Computed properties of YCo3AlSi (P63/mmc)

This crystal was derived from YRu3AlSi (P63/mmc; itself made from YRu3Si2 by substitution) by replacing Ru by Co.

Method
VASP relaxed the cell in PBE, with PBE PAW potentials (Al, Si, Co, Y_sv), a 450 eV cutoff, Gaussian smearing of 0.1 eV. A copy was also relaxed with the machine-learned potential MACE-MPA-0.

Computing times, on virtual CPUs of a shared server
Method | k-points | One run
PBE (VASP) | 7×7×5 | 3.2 min on 2 CPUs
MACE-MPA-0 | n/a | under 1 s on 1 CPU
One run is the wall time to compute the 12-atom cell from scratch, at fixed geometry with those k-points, plus any analysis of its bands, orbitals and charges, which differs between methods.

The density of states is a broadened average over interpolated bands, and can be 20% or more from the value at the Fermi level itself. The orbitals' densities at the program's own Fermi level add up to more than the PBE density of states. Two such values in three are over 10% too low, and some by half. The properties listed below are for a state with no moment on Co.

Structure
Hexagonal, P63/mmc (No. 194), with a = 5.224 Å, c = 7.182 Å
Al 2c (1/3, 2/3, 1/4)
Si 2d (2/3, 1/3, 1/4)
Y 2b (0, 0, 1/4)
Co 6g (0, 1/2, 0)

Properties
Property | PBE | MACE-MPA-0
Formation energy (eV/atom) | −0.550 | −0.548
Volume per atom (Å³) | 14.14 | 14.13
Bulk modulus (GPa) | n/a | 143
Density of states within 0.4 eV of E_F (states/eV per atom) | 0.81 | n/a

It has no band gap in PBE, and the states at the Fermi level are mainly Co d.

Stability
At 0 K, MACE-MPA-0 finds it unstable, with imaginary vibration in a supercell of 48 atoms (down to 29i cm⁻¹).